Computed properties of V4CN3 (R-3m)

V4CN3 was modelled from Ti4CN3 (R-3m; itself made from TiN by substitution) by replacing Ti by V.

Quantum ESPRESSO relaxed the cell in PBEsol, with GBRV 1.5 ultrasoft PBEsol pseudopotentials, cutoffs of 50 Ry for the orbitals and 400 Ry for the density, and Gaussian smearing of 0.1 eV. A copy was also relaxed with the machine-learned potential PET-OMat-S.

Computing times, on virtual CPUs of a shared server
Method | k-points | One run
PBEsol (Quantum ESPRESSO) | 14×14×14 | 2.1 min on 8 CPUs
LAK (VASP) | 14×14×14 | not given
PET-OMat-S | n/a | under 1 s on 1 CPU
One run is the wall time to compute the 8-atom cell from scratch, at fixed geometry with those k-points, plus any analysis of its bands, orbitals and charges, which differs between methods.

The density of states is a broadened average over interpolated bands, and can be 20% or more from the value at the Fermi level itself. The formation energy's elemental references include diamond-cubic C.

Property | Method and value
Formation energy (eV/atom) | PBEsol gives −1.039, PET-OMat-S gives −0.901
Volume per atom (Å³) | PBEsol gives 8.52, PET-OMat-S gives 8.85
Bulk modulus (GPa) | PET-OMat-S gives 291
Density of states at E_F (states/eV per atom) | PBEsol gives 0.75

It has no band gap in PBEsol, and the states at the Fermi level are mainly V d. The tight-binding model GFN1-xTB disagrees on the bulk modulus, giving 172 GPa.

A sample of this composition has been made, with a cell that fits Fm-3m (Roldán et al., 2014).

At 0 K, PET-OMat-S finds it unstable, with imaginary vibration in a supercell of 32 atoms (down to 150i cm⁻¹).

data_V4CN3
_symmetry_space_group_name_H-M 'R-3m'
_symmetry_Int_Tables_number 166
_cell_length_a 2.885
_cell_length_b 2.885
_cell_length_c 28.376
_cell_angle_alpha 90
_cell_angle_beta 90
_cell_angle_gamma 120
loop_
_atom_site_label
_atom_site_fract_x
_atom_site_fract_y
_atom_site_fract_z
C1 0 0 0.5
N1 0 0 0.2508
N2 0 0 0
V1 0 0 0.3741
V2 0 0 0.1262